Crystal record: AlInSe2 (R3m)

This crystal was built from ScInSe2 (R3m) by replacing Sc by Al.

Structure relaxed by r2SCAN in the program VASP. Also run on that structure: the hybrid HSE06 (VASP) and RPA@r2SCAN (VASP). Relaxed separately: PBEsol (VASP).

Computing times, on virtual CPUs of a shared Intel Xeon server
Method | k-points | One run
r2SCAN (VASP) | 12×12×12 | 4 min on 1 CPU
PBEsol (VASP) | 12×12×12 | 95 s on 1 CPU
MGGAC (VASP) | 12×12×12 | 3.5 min on 1 CPU
HSE06 (VASP) | 6×6×6 | 5 min on 16 CPUs
RPA@r2SCAN (VASP) | n/a | 45 min on 16 CPUs
One run is the wall time to compute the 4-atom cell from scratch, at fixed geometry with those k-points, plus any analysis of its bands, orbitals and charges, which differs between methods. The RPA's time for a cell covers about twenty starts of its program, on the primitive cell and several k-meshes, which count as one run.

The RPA's numerical error is about 5 meV per atom in a crystal with a clear gap and 15 in one without, or at times three times that, so it doesn't resolve smaller differences.

Property | r2SCAN | HSE06 | PBEsol | RPA@r2SCAN
Band gap (eV) | 0.00 | 0.19 | 0.00 | n/a
Formation energy (eV/atom) | −0.708 | n/a | −0.613 | −0.791
Volume per atom (Å³) | 23.34 | n/a | 22.57 | n/a

It has no band gap in r2SCAN.

At 0 K, the machine-learned potential PET-OMAD-S finds no imaginary vibration in a supercell of 16 atoms.

The crystal is trigonal (R3m). Its primitive cell in JSON:
{"lattice_angstrom": [[3.7415, 0.0, 0.0], [-1.8708, -3.2403, 0.0], [0.0, 2.1602, -7.7016]], "species": ["Al", "Se", "Se", "In"], "fractional": [[0.0002, 0.0003, 0.0005], [0.3956, 0.7912, 0.1868], [0.6073, 0.2147, 0.822], [0.1654, 0.3308, 0.4962]]}

Al has 6 Se at 2.56 to 2.59 Å.